Relaxed structures: SiC7

In SiC7, one C atom in 28 (next to 3 C and 1 Si) was replaced by B, P or Ge. All runs used one cell of 32 atoms, in which the atoms and the lattice relaxed.

B substituting for C (next to 3 C and 1 Si) in SiC7 (P-43m), 1 in 28, relaxed in PBE (GPAW):
{"group": "R3m", "cell": {"a": 10.826, "c": 6.59}, "sites": [["B", "3a", 0, 0, 0.7147], ["C", "9b", 0.0776, 0.1553, 0.4193], ["C", "9b", 0.087, 0.1741, 0.6717], ["C", "9b", 0.1656, 0.0828, 0.3344], ["C", "9b", 0.1667, 0.3334, 0.0663], ["C", "9b", 0.1783, 0.0891, 0.0874], ["C", "18c", 0.0014, 0.251, 0.0011], ["C", "18c", 0.0129, 0.2585, 0.7562], ["Si", "3a", 0, 0, 0.9987], ["Si", "9b", 0.1675, 0.335, 0.3351]]}

P substituting for C (next to 3 C and 1 Si) in SiC7 (P-43m), 1 in 28, relaxed in PBE (GPAW):
{"group": "R3m", "cell": {"a": 10.942, "c": 6.674}, "sites": [["C", "9b", 0.0009, 0.5004, 0.7327], ["C", "9b", 0.0791, 0.1582, 0.4175], ["C", "9b", 0.0926, 0.1852, 0.6617], ["C", "9b", 0.1694, 0.0847, 0.3349], ["C", "9b", 0.1809, 0.0905, 0.0912], ["C", "18c", 0.0026, 0.2513, 0.0001], ["C", "18c", 0.0128, 0.2605, 0.7538], ["P", "3a", 0, 0, 0.7328], ["Si", "3a", 0, 0, 0.0345], ["Si", "9b", 0.1677, 0.3355, 0.3318]]}

Ge substituting for C (next to 3 C and 1 Si) in SiC7 (P-43m), 1 in 28, relaxed in PBE (GPAW):
{"group": "R3m", "cell": {"a": 10.991, "c": 6.714}, "sites": [["C", "9b", 0.0004, 0.5002, 0.7336], ["C", "9b", 0.0801, 0.1603, 0.4158], ["C", "9b", 0.0971, 0.1941, 0.6597], ["C", "9b", 0.1699, 0.085, 0.3348], ["C", "9b", 0.1801, 0.09, 0.0948], ["C", "18c", 0.0044, 0.2522, 0.0014], ["C", "18c", 0.0142, 0.2629, 0.7529], ["Ge", "3a", 0, 0, 0.727], ["Si", "3a", 0, 0, 0.0358], ["Si", "9b", 0.1683, 0.3366, 0.3319]]}
